Relaxed structures: FeSe

In a sheet of FeSe, every Se atom was replaced by S or Te. Each began in the structure of FeSe, and the atoms and the in-plane lattice relaxed within its symmetry.

A sheet of FeSe, relaxed in PBEsol (GPAW) (doubtful):
4
Lattice="3.6244 0 0 0 3.6244 0 0 0 15.8078" pbc="T T F"
Se 0 1.812 6.512
Fe 0 0 7.904
Fe 1.812 1.812 7.904
Se 1.812 0 9.296

A sheet of FeS, relaxed in PBEsol (GPAW):
4
Lattice="3.5542 0 0 0 3.5542 0 0 0 15.7062" pbc="T T F"
S 0 1.777 6.632
Fe 0 0 7.853
Fe 1.777 1.777 7.853
S 1.777 0 9.074

A sheet of FeTe, spin-polarized, relaxed in PBEsol (GPAW) (doubtful: the cells may be in different spin or electronic states, so their differences needn't come from the stated change):
4
Lattice="3.5662 0 0 0 3.5662 0 0 0 15.9968" pbc="T T F"
Te 0 1.783 6.188
Fe 0 0 7.998
Fe 1.783 1.783 7.998
Te 1.783 0 9.809

A sheet of FeS, held on the lattice of FeSe, relaxed in PBEsol (GPAW) (doubtful):
4
Lattice="3.6242 0 0 0 3.6242 0 0 0 15.8078" pbc="T T F"
S 0 1.812 6.718
Fe 0 0 7.904
Fe 1.812 1.812 7.904
S 1.812 0 9.09
